Relaxed structures: C14H16Cl2N2O6

Biaxial strain was applied to C14H16Cl2N2O6 in the (100) plane. Positive strain is tensile. The atoms and the rest of the lattice relaxed, so that the only stress is the imposed one.

C14H16Cl2N2O6 (P-1), relaxed in r2SCAN+D3(BJ):
{"group": "P-1", "cell": {"a": 4.931, "b": 7.205, "c": 11.737, "alpha": 72.74, "beta": 89.62, "gamma": 71.86}, "sites": [["C", "2i", 0.2325, 0.6205, 0.0306], ["C", "2i", 0.2874, 0.2975, 0.6499], ["C", "2i", 0.2962, 0.6596, 0.9073], ["C", "2i", 0.3001, 0.3167, 0.5165], ["C", "2i", 0.4005, 0.8125, 0.4922], ["C", "2i", 0.4205, 0.4703, 0.1205], ["C", "2i", 0.4416, 0.881, 0.2861], ["Cl", "2i", 0.0921, 0.2315, 0.9402], ["H", "2i", 0.0652, 0.0163, 0.371], ["H", "2i", 0.0953, 0.2673, 0.6843], ["H", "2i", 0.1508, 0.2567, 0.4823], ["H", "2i", 0.2595, 0.4732, 0.4576], ["H", "2i", 0.2888, 0.4389, 0.6653], ["H", "2i", 0.3262, 0.8458, 0.2208], ["H", "2i", 0.4736, 0.6816, 0.7073], ["H", "2i", 0.4897, 0.0211, 0.2404], ["N", "2i", 0.2659, 0.9122, 0.3834], ["O", "2i", 0.1354, 0.7923, 0.8233], ["O", "2i", 0.2937, 0.8257, 0.5877], ["O", "2i", 0.3663, 0.4315, 0.2324]]}

C14H16Cl2N2O6 (P-1), relaxed in r2SCAN+D4:
{"group": "P-1", "cell": {"a": 4.945, "b": 7.244, "c": 11.756, "alpha": 72.63, "beta": 89.59, "gamma": 71.77}, "sites": [["C", "2i", 0.2332, 0.6199, 0.0306], ["C", "2i", 0.2886, 0.2966, 0.6495], ["C", "2i", 0.2963, 0.6591, 0.9074], ["C", "2i", 0.3009, 0.3161, 0.5162], ["C", "2i", 0.4002, 0.8126, 0.4924], ["C", "2i", 0.4211, 0.4703, 0.1204], ["C", "2i", 0.4412, 0.8816, 0.2865], ["Cl", "2i", 0.0904, 0.2327, 0.9402], ["H", "2i", 0.0656, 0.0162, 0.3713], ["H", "2i", 0.0968, 0.267, 0.6839], ["H", "2i", 0.152, 0.2567, 0.4822], ["H", "2i", 0.2601, 0.4721, 0.4574], ["H", "2i", 0.2903, 0.4372, 0.6649], ["H", "2i", 0.3261, 0.847, 0.2212], ["H", "2i", 0.4726, 0.6814, 0.7075], ["H", "2i", 0.4893, 0.021, 0.2409], ["N", "2i", 0.266, 0.9124, 0.3837], ["O", "2i", 0.1356, 0.7915, 0.8235], ["O", "2i", 0.2936, 0.8255, 0.5878], ["O", "2i", 0.3676, 0.4314, 0.2322]]}

C14H16Cl2N2O6 (P-1), -2.4% biaxial strain in the (100) plane, relaxed in r2SCAN+D3(BJ):
{"group": "P-1", "cell": {"a": 5.062, "b": 7.008, "c": 11.467, "alpha": 72.52, "beta": 79.95, "gamma": 71.19}, "sites": [["C", "2i", 0.2339, 0.651, 0.9684], ["C", "2i", 0.2797, 0.9501, 0.3449], ["C", "2i", 0.2969, 0.5674, 0.0945], ["C", "2i", 0.3043, 0.8377, 0.4814], ["C", "2i", 0.4008, 0.3033, 0.5122], ["C", "2i", 0.4207, 0.5898, 0.8764], ["C", "2i", 0.4433, 0.1521, 0.7225], ["Cl", "2i", 0.0907, 0.1742, 0.0607], ["H", "2i", 0.0725, 0.3803, 0.6379], ["H", "2i", 0.1026, 0.9339, 0.3112], ["H", "2i", 0.1615, 0.7417, 0.5194], ["H", "2i", 0.2496, 0.1166, 0.3283], ["H", "2i", 0.2683, 0.9414, 0.5405], ["H", "2i", 0.3379, 0.0394, 0.7811], ["H", "2i", 0.471, 0.3919, 0.3006], ["H", "2i", 0.473, 0.2425, 0.779], ["N", "2i", 0.2717, 0.2903, 0.6238], ["O", "2i", 0.1354, 0.6167, 0.1802], ["O", "2i", 0.2916, 0.4177, 0.4157], ["O", "2i", 0.3666, 0.6601, 0.762]]}

C14H16Cl2N2O6 (P-1), -2.4% biaxial strain in the (100) plane, relaxed in rVV10:
{"group": "P-1", "cell": {"a": 5.024, "b": 7.079, "c": 11.441, "alpha": 105.61, "beta": 90.83, "gamma": 108.25}, "sites": [["C", "2i", 0.2333, 0.3787, 0.0304], ["C", "2i", 0.2859, 0.6984, 0.6564], ["C", "2i", 0.3017, 0.6823, 0.5196], ["C", "2i", 0.3032, 0.3326, 0.906], ["C", "2i", 0.4, 0.1869, 0.4874], ["C", "2i", 0.4149, 0.5359, 0.1219], ["C", "2i", 0.4393, 0.1274, 0.2765], ["Cl", "2i", 0.0926, 0.7711, 0.9416], ["H", "2i", 0.0646, 0.9862, 0.3616], ["H", "2i", 0.1002, 0.7356, 0.6896], ["H", "2i", 0.1559, 0.7452, 0.4825], ["H", "2i", 0.2591, 0.5235, 0.4603], ["H", "2i", 0.2739, 0.5509, 0.6731], ["H", "2i", 0.3275, 0.172, 0.2111], ["H", "2i", 0.4784, 0.9841, 0.2276], ["H", "2i", 0.4821, 0.3056, 0.7014], ["N", "2i", 0.2656, 0.0905, 0.3755], ["O", "2i", 0.1473, 0.1907, 0.821], ["O", "2i", 0.2929, 0.1693, 0.5851], ["O", "2i", 0.3538, 0.5812, 0.2354]]}

C14H16Cl2N2O6 (P-1), -2.4% biaxial strain in the (100) plane, relaxed in r2SCAN+D4:
{"group": "P-1", "cell": {"a": 5.081, "b": 7.042, "c": 11.484, "alpha": 72.46, "beta": 79.82, "gamma": 71.05}, "sites": [["C", "2i", 0.2345, 0.6505, 0.9686], ["C", "2i", 0.2809, 0.9489, 0.345], ["C", "2i", 0.2972, 0.567, 0.0945], ["C", "2i", 0.3048, 0.8368, 0.4813], ["C", "2i", 0.4006, 0.3032, 0.5122], ["C", "2i", 0.4214, 0.59, 0.8765], ["C", "2i", 0.4431, 0.154, 0.7223], ["Cl", "2i", 0.0891, 0.1752, 0.0605], ["H", "2i", 0.0727, 0.3803, 0.6378], ["H", "2i", 0.1037, 0.9342, 0.3113], ["H", "2i", 0.1629, 0.7408, 0.5191], ["H", "2i", 0.2524, 0.1146, 0.3284], ["H", "2i", 0.2673, 0.9402, 0.5404], ["H", "2i", 0.3383, 0.0423, 0.7817], ["H", "2i", 0.4702, 0.391, 0.3004], ["H", "2i", 0.4731, 0.2451, 0.7779], ["N", "2i", 0.2715, 0.2906, 0.6237], ["O", "2i", 0.1362, 0.6163, 0.1801], ["O", "2i", 0.2916, 0.4167, 0.4158], ["O", "2i", 0.3679, 0.6609, 0.7622]]}

C14H16Cl2N2O6 (P-1), -1.2% biaxial strain in the (100) plane, relaxed in r2SCAN+D3(BJ):
{"group": "P-1", "cell": {"a": 4.992, "b": 7.092, "c": 11.608, "alpha": 72.52, "beta": 80.03, "gamma": 71.6}, "sites": [["C", "2i", 0.2328, 0.6508, 0.9689], ["C", "2i", 0.2834, 0.9488, 0.3476], ["C", "2i", 0.2959, 0.5667, 0.0937], ["C", "2i", 0.3023, 0.8353, 0.4823], ["C", "2i", 0.4005, 0.3041, 0.51], ["C", "2i", 0.4208, 0.5905, 0.8779], ["C", "2i", 0.4417, 0.1594, 0.7182], ["Cl", "2i", 0.0922, 0.1734, 0.0603], ["H", "2i", 0.0683, 0.3838, 0.6332], ["H", "2i", 0.0986, 0.9428, 0.3129], ["H", "2i", 0.1563, 0.7403, 0.5177], ["H", "2i", 0.2641, 0.9359, 0.5419], ["H", "2i", 0.2681, 0.1108, 0.3324], ["H", "2i", 0.3314, 0.0524, 0.7794], ["H", "2i", 0.4721, 0.3902, 0.2968], ["H", "2i", 0.4796, 0.2518, 0.7702], ["N", "2i", 0.2683, 0.2927, 0.62], ["O", "2i", 0.1341, 0.6151, 0.1785], ["O", "2i", 0.2927, 0.4161, 0.4141], ["O", "2i", 0.3667, 0.6623, 0.7646]]}

C14H16Cl2N2O6 (P-1), -1.2% biaxial strain in the (100) plane, relaxed in rVV10:
{"group": "P-1", "cell": {"a": 4.956, "b": 7.165, "c": 11.581, "alpha": 105.61, "beta": 90.91, "gamma": 107.94}, "sites": [["C", "2i", 0.2326, 0.3781, 0.0302], ["C", "2i", 0.2872, 0.7006, 0.6542], ["C", "2i", 0.2997, 0.6831, 0.5187], ["C", "2i", 0.302, 0.3346, 0.9069], ["C", "2i", 0.4001, 0.1876, 0.4895], ["C", "2i", 0.4156, 0.533, 0.1207], ["C", "2i", 0.4389, 0.1229, 0.2807], ["Cl", "2i", 0.0935, 0.7727, 0.9413], ["H", "2i", 0.0619, 0.9848, 0.3665], ["H", "2i", 0.0963, 0.733, 0.6873], ["H", "2i", 0.1499, 0.7441, 0.4821], ["H", "2i", 0.2578, 0.5262, 0.4607], ["H", "2i", 0.2843, 0.5571, 0.6715], ["H", "2i", 0.3225, 0.1616, 0.2142], ["H", "2i", 0.4819, 0.3122, 0.7047], ["H", "2i", 0.4843, 0.9822, 0.235], ["N", "2i", 0.2639, 0.089, 0.3792], ["O", "2i", 0.1457, 0.1947, 0.8227], ["O", "2i", 0.2932, 0.1734, 0.5867], ["O", "2i", 0.3552, 0.5748, 0.2333]]}

C14H16Cl2N2O6 (P-1), -1.2% biaxial strain in the (100) plane, relaxed in r2SCAN+D4:
{"group": "P-1", "cell": {"a": 5.011, "b": 7.126, "c": 11.626, "alpha": 72.46, "beta": 79.91, "gamma": 71.45}, "sites": [["C", "2i", 0.2336, 0.6503, 0.9689], ["C", "2i", 0.2846, 0.948, 0.348], ["C", "2i", 0.296, 0.5663, 0.0936], ["C", "2i", 0.303, 0.8345, 0.4825], ["C", "2i", 0.4002, 0.3042, 0.5098], ["C", "2i", 0.4215, 0.5905, 0.878], ["C", "2i", 0.4418, 0.1607, 0.7178], ["Cl", "2i", 0.0904, 0.1744, 0.0603], ["H", "2i", 0.0688, 0.3838, 0.6331], ["H", "2i", 0.0998, 0.9434, 0.3133], ["H", "2i", 0.158, 0.7396, 0.5175], ["H", "2i", 0.2635, 0.9345, 0.5422], ["H", "2i", 0.2707, 0.109, 0.333], ["H", "2i", 0.3321, 0.0548, 0.7796], ["H", "2i", 0.4712, 0.3898, 0.2965], ["H", "2i", 0.4802, 0.2534, 0.7691], ["N", "2i", 0.2684, 0.293, 0.6198], ["O", "2i", 0.1344, 0.6146, 0.1784], ["O", "2i", 0.2925, 0.4155, 0.414], ["O", "2i", 0.3681, 0.6625, 0.7649]]}

C14H16Cl2N2O6 (P-1), +1.2% biaxial strain in the (100) plane, relaxed in r2SCAN+D3(BJ):
{"group": "P-1", "cell": {"a": 4.891, "b": 7.259, "c": 11.891, "alpha": 72.52, "beta": 80.11, "gamma": 72.2}, "sites": [["C", "2i", 0.2322, 0.6504, 0.9696], ["C", "2i", 0.2899, 0.9433, 0.353], ["C", "2i", 0.2942, 0.5655, 0.0918], ["C", "2i", 0.3001, 0.8319, 0.4847], ["C", "2i", 0.3999, 0.3058, 0.5057], ["C", "2i", 0.4222, 0.5915, 0.8807], ["C", "2i", 0.4407, 0.1741, 0.7095], ["Cl", "2i", 0.0921, 0.1726, 0.0599], ["H", "2i", 0.0638, 0.3924, 0.6246], ["H", "2i", 0.0949, 0.9508, 0.3177], ["H", "2i", 0.1483, 0.74, 0.5171], ["H", "2i", 0.26, 0.9289, 0.5435], ["H", "2i", 0.2977, 0.097, 0.3385], ["H", "2i", 0.3228, 0.0776, 0.7743], ["H", "2i", 0.471, 0.3871, 0.2893], ["H", "2i", 0.4932, 0.2684, 0.7542], ["N", "2i", 0.2646, 0.2997, 0.6129], ["O", "2i", 0.1321, 0.6127, 0.175], ["O", "2i", 0.2935, 0.4117, 0.411], ["O", "2i", 0.3697, 0.666, 0.7698]]}

C14H16Cl2N2O6 (P-1), +1.2% biaxial strain in the (100) plane, relaxed in rVV10:
{"group": "P-1", "cell": {"a": 4.827, "b": 7.336, "c": 11.862, "alpha": 105.59, "beta": 91.14, "gamma": 107.18}, "sites": [["C", "2i", 0.2324, 0.3775, 0.03], ["C", "2i", 0.2919, 0.703, 0.6493], ["C", "2i", 0.2977, 0.6824, 0.5164], ["C", "2i", 0.2999, 0.3381, 0.9089], ["C", "2i", 0.3996, 0.1901, 0.4939], ["C", "2i", 0.4177, 0.5286, 0.1183], ["C", "2i", 0.4389, 0.1159, 0.2896], ["Cl", "2i", 0.0923, 0.7745, 0.9404], ["H", "2i", 0.0587, 0.9821, 0.3758], ["H", "2i", 0.0907, 0.7255, 0.6821], ["H", "2i", 0.1387, 0.7389, 0.4806], ["H", "2i", 0.2591, 0.5293, 0.4609], ["H", "2i", 0.3098, 0.5682, 0.6678], ["H", "2i", 0.313, 0.1424, 0.221], ["H", "2i", 0.4796, 0.3232, 0.7116], ["H", "2i", 0.4994, 0.9814, 0.25], ["N", "2i", 0.2616, 0.0867, 0.3866], ["O", "2i", 0.1429, 0.2019, 0.8264], ["O", "2i", 0.2929, 0.1814, 0.5897], ["O", "2i", 0.3593, 0.565, 0.2289]]}

C14H16Cl2N2O6 (P-1), +1.2% biaxial strain in the (100) plane, relaxed in r2SCAN+D4:
{"group": "P-1", "cell": {"a": 4.907, "b": 7.294, "c": 11.909, "alpha": 72.46, "beta": 80.04, "gamma": 72.05}, "sites": [["C", "2i", 0.2328, 0.65, 0.9696], ["C", "2i", 0.2903, 0.9418, 0.3533], ["C", "2i", 0.294, 0.5649, 0.0917], ["C", "2i", 0.3007, 0.8311, 0.4849], ["C", "2i", 0.3996, 0.3062, 0.5054], ["C", "2i", 0.423, 0.5918, 0.8808], ["C", "2i", 0.4408, 0.1756, 0.7091], ["Cl", "2i", 0.0906, 0.1734, 0.06], ["H", "2i", 0.0644, 0.3929, 0.6242], ["H", "2i", 0.0958, 0.9495, 0.3182], ["H", "2i", 0.1497, 0.7395, 0.5174], ["H", "2i", 0.2601, 0.928, 0.5435], ["H", "2i", 0.2981, 0.0949, 0.3387], ["H", "2i", 0.3235, 0.0796, 0.774], ["H", "2i", 0.4697, 0.3866, 0.289], ["H", "2i", 0.4931, 0.2695, 0.7535], ["N", "2i", 0.2649, 0.3005, 0.6126], ["O", "2i", 0.1319, 0.6116, 0.1748], ["O", "2i", 0.2931, 0.4113, 0.4109], ["O", "2i", 0.3713, 0.6665, 0.7699]]}

C14H16Cl2N2O6 (P-1), +2.4% biaxial strain in the (100) plane, relaxed in r2SCAN+D3(BJ):
{"group": "P-1", "cell": {"a": 4.844, "b": 7.345, "c": 12.033, "alpha": 72.51, "beta": 80.13, "gamma": 72.47}, "sites": [["C", "2i", 0.2318, 0.65, 0.97], ["C", "2i", 0.2937, 0.9405, 0.3553], ["C", "2i", 0.2938, 0.565, 0.0909], ["C", "2i", 0.2996, 0.8311, 0.4857], ["C", "2i", 0.3996, 0.3065, 0.5037], ["C", "2i", 0.4225, 0.5917, 0.8822], ["C", "2i", 0.4404, 0.1814, 0.7054], ["Cl", "2i", 0.092, 0.1727, 0.0593], ["H", "2i", 0.0624, 0.3974, 0.6205], ["H", "2i", 0.0944, 0.9538, 0.32], ["H", "2i", 0.1443, 0.7413, 0.517], ["H", "2i", 0.2593, 0.927, 0.5436], ["H", "2i", 0.3128, 0.09, 0.3408], ["H", "2i", 0.3185, 0.0902, 0.7715], ["H", "2i", 0.4704, 0.3863, 0.2856], ["H", "2i", 0.4996, 0.7243, 0.2533], ["N", "2i", 0.2632, 0.3037, 0.6096], ["O", "2i", 0.1317, 0.6116, 0.1734], ["O", "2i", 0.2938, 0.4092, 0.4097], ["O", "2i", 0.3707, 0.667, 0.7724]]}

C14H16Cl2N2O6 (P-1), +2.4% biaxial strain in the (100) plane, relaxed in rVV10:
{"group": "P-1", "cell": {"a": 4.775, "b": 7.424, "c": 12.002, "alpha": 105.59, "beta": 91.35, "gamma": 106.87}, "sites": [["C", "2i", 0.2324, 0.3774, 0.0296], ["C", "2i", 0.2962, 0.7037, 0.647], ["C", "2i", 0.2971, 0.6819, 0.5154], ["C", "2i", 0.2989, 0.3402, 0.9097], ["C", "2i", 0.4, 0.1909, 0.4959], ["C", "2i", 0.4184, 0.5267, 0.117], ["C", "2i", 0.4382, 0.1128, 0.2939], ["Cl", "2i", 0.0914, 0.7752, 0.9409], ["H", "2i", 0.0579, 0.9807, 0.3801], ["H", "2i", 0.0908, 0.7208, 0.68], ["H", "2i", 0.1331, 0.7362, 0.4803], ["H", "2i", 0.2598, 0.5308, 0.4609], ["H", "2i", 0.3074, 0.1329, 0.2245], ["H", "2i", 0.3261, 0.5735, 0.6659], ["H", "2i", 0.4793, 0.3276, 0.715], ["H", "2i", 0.4934, 0.0182, 0.7427], ["N", "2i", 0.2608, 0.0854, 0.3902], ["O", "2i", 0.1406, 0.2065, 0.8277], ["O", "2i", 0.2943, 0.1845, 0.5911], ["O", "2i", 0.3606, 0.5612, 0.2266]]}

C14H16Cl2N2O6 (P-1), +2.4% biaxial strain in the (100) plane, relaxed in r2SCAN+D4:
{"group": "P-1", "cell": {"a": 4.858, "b": 7.38, "c": 12.051, "alpha": 72.44, "beta": 80.05, "gamma": 72.38}, "sites": [["C", "2i", 0.2327, 0.6496, 0.97], ["C", "2i", 0.2937, 0.5645, 0.0907], ["C", "2i", 0.2942, 0.9388, 0.3559], ["C", "2i", 0.3003, 0.8298, 0.4861], ["C", "2i", 0.3993, 0.3071, 0.5033], ["C", "2i", 0.4236, 0.5918, 0.8823], ["C", "2i", 0.4405, 0.1827, 0.7048], ["Cl", "2i", 0.0899, 0.1735, 0.0595], ["H", "2i", 0.0631, 0.3976, 0.6201], ["H", "2i", 0.0954, 0.952, 0.3208], ["H", "2i", 0.1455, 0.7404, 0.5176], ["H", "2i", 0.2598, 0.9255, 0.544], ["H", "2i", 0.3132, 0.0876, 0.3413], ["H", "2i", 0.3191, 0.0919, 0.771], ["H", "2i", 0.4687, 0.386, 0.2853], ["H", "2i", 0.4996, 0.7234, 0.2541], ["N", "2i", 0.2636, 0.3045, 0.6092], ["O", "2i", 0.1316, 0.6108, 0.1731], ["O", "2i", 0.2933, 0.4092, 0.4095], ["O", "2i", 0.3727, 0.6673, 0.7725]]}

C14H16Cl2N2O6 (P-1), +2.4% biaxial strain in the (100) plane, other dimensions held, relaxed in r2SCAN+D3(BJ):
{"group": "P-1", "cell": {"a": 4.953, "b": 7.352, "c": 12.033, "alpha": 72.51, "beta": 79.88, "gamma": 71.43}, "sites": [["C", "2i", 0.2328, 0.6495, 0.9702], ["C", "2i", 0.2942, 0.5644, 0.0911], ["C", "2i", 0.2955, 0.94, 0.3551], ["C", "2i", 0.3021, 0.8302, 0.4854], ["C", "2i", 0.3989, 0.3069, 0.5038], ["C", "2i", 0.4233, 0.592, 0.8822], ["C", "2i", 0.4384, 0.1814, 0.7056], ["Cl", "2i", 0.0903, 0.1744, 0.0589], ["H", "2i", 0.063, 0.3965, 0.6205], ["H", "2i", 0.1016, 0.9524, 0.3194], ["H", "2i", 0.1534, 0.7392, 0.516], ["H", "2i", 0.2571, 0.9266, 0.5436], ["H", "2i", 0.3085, 0.0906, 0.341], ["H", "2i", 0.3215, 0.0891, 0.7713], ["H", "2i", 0.4694, 0.3861, 0.2856], ["H", "2i", 0.4917, 0.2767, 0.7474], ["N", "2i", 0.2631, 0.3035, 0.6096], ["O", "2i", 0.133, 0.611, 0.1736], ["O", "2i", 0.294, 0.4098, 0.4097], ["O", "2i", 0.3723, 0.6674, 0.7723]]}

C14H16Cl2N2O6 (P-1), +2.4% biaxial strain in the (100) plane, other dimensions held, relaxed in rVV10:
{"group": "P-1", "cell": {"a": 4.905, "b": 7.429, "c": 12.003, "alpha": 105.61, "beta": 90.99, "gamma": 108.01}, "sites": [["C", "2i", 0.2339, 0.3779, 0.0296], ["C", "2i", 0.2993, 0.34, 0.9096], ["C", "2i", 0.2994, 0.7027, 0.6467], ["C", "2i", 0.3007, 0.6832, 0.5154], ["C", "2i", 0.3985, 0.1908, 0.4959], ["C", "2i", 0.4198, 0.5271, 0.117], ["C", "2i", 0.4356, 0.1142, 0.2938], ["Cl", "2i", 0.089, 0.7732, 0.9411], ["H", "2i", 0.0581, 0.9829, 0.3797], ["H", "2i", 0.1003, 0.7203, 0.6804], ["H", "2i", 0.1453, 0.741, 0.4818], ["H", "2i", 0.2564, 0.5313, 0.4597], ["H", "2i", 0.3114, 0.1359, 0.2246], ["H", "2i", 0.3228, 0.5705, 0.6642], ["H", "2i", 0.4774, 0.3266, 0.715], ["H", "2i", 0.4965, 0.9817, 0.2568], ["N", "2i", 0.2599, 0.0871, 0.39], ["O", "2i", 0.1417, 0.206, 0.8276], ["O", "2i", 0.294, 0.1832, 0.5909], ["O", "2i", 0.3632, 0.5622, 0.2266]]}

C14H16Cl2N2O6 (P-1), +2.4% biaxial strain in the (100) plane, other dimensions held, relaxed in r2SCAN+D4:
{"group": "P-1", "cell": {"a": 4.973, "b": 7.388, "c": 12.051, "alpha": 72.45, "beta": 79.77, "gamma": 71.29}, "sites": [["C", "2i", 0.2338, 0.6491, 0.9701], ["C", "2i", 0.2943, 0.5641, 0.0909], ["C", "2i", 0.2966, 0.9385, 0.3556], ["C", "2i", 0.3031, 0.8291, 0.4858], ["C", "2i", 0.3986, 0.3074, 0.5034], ["C", "2i", 0.4242, 0.592, 0.8823], ["C", "2i", 0.4382, 0.1829, 0.705], ["Cl", "2i", 0.0882, 0.1753, 0.059], ["H", "2i", 0.0636, 0.3968, 0.6201], ["H", "2i", 0.1033, 0.9512, 0.32], ["H", "2i", 0.1551, 0.7385, 0.5164], ["H", "2i", 0.2576, 0.9253, 0.5439], ["H", "2i", 0.3097, 0.0883, 0.3415], ["H", "2i", 0.3219, 0.0912, 0.7709], ["H", "2i", 0.4681, 0.3859, 0.2853], ["H", "2i", 0.4914, 0.2779, 0.7464], ["N", "2i", 0.2633, 0.3042, 0.6092], ["O", "2i", 0.1332, 0.6104, 0.1734], ["O", "2i", 0.2938, 0.4097, 0.4095], ["O", "2i", 0.374, 0.6675, 0.7725]]}
